Computed properties of CsNa3O2 (C2/m)

The starting structure is that of CsAg3S2 (C2/m), with Ag replaced by Na and S replaced by O.

The geometry is from PBEsol (Quantum ESPRESSO, 80 Ry cutoff) under symmetry constraints. Values from the machine-learned potential MACE-MPA-0 follow a separate relaxation.

Computing times, on virtual CPUs of a shared server
Method | k-points | One run
PBEsol (Quantum ESPRESSO) | 6×6×3 | 11 min on 8 CPUs
MACE-MPA-0 | n/a | under 1 s on 1 CPU
One run is the wall time to compute the 12-atom cell from scratch, at fixed geometry with those k-points, plus any analysis of its bands, orbitals and charges, which differs between methods.

{"space_group": "C2/m (No. 12)", "abc_angstrom": [13.47, 3.809, 9.08], "angles": [90, 96.64, 90], "sites": [["O", "4i", 0.1433, 0, 0.575], ["O", "4i", 0.5472, 0, 0.222], ["Na", "4i", 0.0283, 0, 0.3626], ["Na", "4i", 0.3876, 0, 0.3026], ["Na", "4i", 0.315, 0, 0.5802], ["Cs", "4i", 0.126, 0, 0.059]]}

At 0 K, MACE-MPA-0 finds it unstable against strain.

Method | Band gap (eV) | Formation energy (eV/atom) | Volume per atom (Å³)
PBEsol | 1.39 | −1.125 | 19.28
MACE-MPA-0 | n/a | −1.197 | 20.83

In PBEsol the gap is nearly direct; the valence edge is mainly O p; the conduction edge is mainly Cs s and Na s.